Orthorhombic Nb6TaAl from first principles

Nb6TaAl was derived from Nb6VAl (Cmmm) by replacing V by Ta.

r2SCAN: meta-GGA DFT, gave the structure
PBEsol: plane-wave DFT, relaxed for itself

Computing times, on virtual CPUs of a shared AMD EPYC server
Method | k-points | One run
r2SCAN | 7×7×8 | 72 s on 1 CPU
PBEsol | 7×7×8 | 43 s on 1 CPU
One run is the wall time to compute the 8-atom cell from scratch, at fixed geometry with those k-points, plus any analysis of its bands, orbitals and charges, which differs between methods.

The resistivity is only the part that phonons cause in a perfect, ordered crystal, by the Boltzmann equation with harmonic phonons and no thermal expansion. In tests, half of 74 compounds measured 1.1 to 2 times r2SCAN's value, or 1.2 to 2.1 times PBEsol's, in part from their defects. A quarter measured more, carbides often several times as much, and a few about a third less than was computed. Spin-orbit coupling is left out, and can matter with Ta: in tests with Ta, W, Re, Ir and Pt, leaving it out put the resistivity 4 to 36% low. With a mean free path under about 3 nm a real metal's resistivity begins to saturate. That is left out, and may be why PBEsol puts titanium's and vanadium's about 25% high. Vanadium's is 60% high in r2SCAN, which makes its coupling too strong. The mean over directions is the inverse of the mean conductivity, and is near a polycrystal's value.

Orthorhombic, Cmmm (No. 65), with a = 6.609 Å, b = 9.270 Å, c = 4.629 Å
Al 2b (0, 1/2, 0)
Ta 2a (0, 0, 0)
Nb 4e (1/4, 1/4, 0), 4h (0.238, 0, 1/2), 4j (0, 0.258, 1/2)

Property | r2SCAN | PBEsol
Formation energy (eV/atom) | −0.091 | −0.072
Volume per atom (Å³) | 17.72 | 17.29
Resistivity from phonons at 300 K (mean over directions), in μΩ cm | 71.7 | 55.9
Bulk modulus (GPa) | n/a | 177

It has no band gap in r2SCAN, and the states at the Fermi level are mainly Nb d.

At 0 K, r2SCAN finds no imaginary vibration in a supercell of 96 atoms.